Relaxed structures: Pb3SiGe2C6

One point defect at a time was put into Pb3SiGe2C6: C vacancy (next to 1 Ge and 3 Pb); C-on-Ge antisite; Pb vacancy. The perfect cell has 36 atoms. Its lattice was held, and the atoms relaxed.

A neutral C vacancy (next to 1 Ge and 3 Pb) in Pb3SiGe2C6 (P31m), 36-atom cell, relaxed in PBE:
{"group": "R3", "cell": {"a": 10.411, "c": 17.318}, "sites": [["C", "3a", 0, 0, 0.1624], ["C", "3a", 0, 0, 0.4944], ["C", "9b", 0.0008, 0.6713, 0.8353], ["C", "9b", 0.001, 0.33, 0.8292], ["C", "9b", 0.1048, 0.5596, 0.644], ["C", "9b", 0.1054, 0.5601, 0.3089], ["C", "9b", 0.1055, 0.5602, 0.9759], ["Ge", "3a", 0, 0, 0.2757], ["Ge", "3a", 0, 0, 0.608], ["Ge", "3a", 0, 0, 0.9415], ["Ge", "9b", 0.001, 0.3336, 0.6097], ["Pb", "9b", 0.1011, 0.8951, 0.779], ["Pb", "9b", 0.1092, 0.5566, 0.1102], ["Pb", "9b", 0.1092, 0.8859, 0.1105], ["Si", "9b", 0.0009, 0.6673, 0.6101]]}

A neutral C-on-Ge antisite in Pb3SiGe2C6 (P31m), 36-atom cell, relaxed in PBE:
{"group": "R3", "cell": {"a": 10.411, "c": 17.318}, "sites": [["C", "3a", 0, 0, 0.1637], ["C", "3a", 0, 0, 0.4958], ["C", "3a", 0, 0, 0.8509], ["C", "3a", 0, 0, 0.9402], ["C", "9b", 0.0016, 0.6682, 0.1677], ["C", "9b", 0.0028, 0.3339, 0.1611], ["C", "9b", 0.0884, 0.8948, 0.9715], ["C", "9b", 0.1012, 0.8753, 0.3098], ["C", "9b", 0.1044, 0.8811, 0.645], ["Ge", "3a", 0, 0, 0.2758], ["Ge", "3a", 0, 0, 0.6092], ["Ge", "9b", 0.0052, 0.3335, 0.6081], ["Pb", "9b", 0.1067, 0.888, 0.1073], ["Pb", "9b", 0.1073, 0.8895, 0.7828], ["Pb", "9b", 0.1086, 0.8859, 0.4429], ["Si", "9b", 0.0076, 0.6716, 0.6086]]}

A neutral Pb vacancy in Pb3SiGe2C6 (P31m), 36-atom cell, spin-polarized, relaxed in PBE:
35
Lattice="5.2054 -5.7727 3.0053 0 5.7727 6.0106 -5.2054 -5.7727 3.0053" pbc="T T T"
Pb 0 -0.006 2.018
C 0 -2.323 2.092
C -3.451 -4.912 3.983
C 3.451 -4.912 3.983
C 0 -4.76 4.003
Ge -3.48 -2.924 4.01
Si 0 -2.894 4.007
Ge 3.48 -2.924 4.01
C 0 0.964 4.025
Si 0 2.848 4.004
C -1.655 -8.093 4.968
C 1.655 -8.093 4.968
C -1.661 -2.325 4.964
C 1.661 -2.325 4.964
Pb -1.803 -0.007 5.001
Pb 1.803 -0.007 5.001
Pb -1.667 -5.768 5.068
Pb 1.667 -5.768 5.068
Ge -1.709 -2.921 7.024
Ge 1.709 -2.921 7.024
C -1.728 0.905 7.01
C 1.728 0.905 7.01
Ge -1.738 2.873 7.012
Ge 1.738 2.873 7.012
C -1.595 -4.87 7.091
C 1.595 -4.87 7.091
Pb -3.522 -0.012 7.909
Pb 3.522 -0.012 7.909
C -3.548 -2.332 7.966
C 3.548 -2.332 7.966
Pb 0 0.013 8.042
C 0 -8.291 8.101
C 0 -2.287 8.103
C 0 -4.744 9.93
Si 0 -2.89 10.005
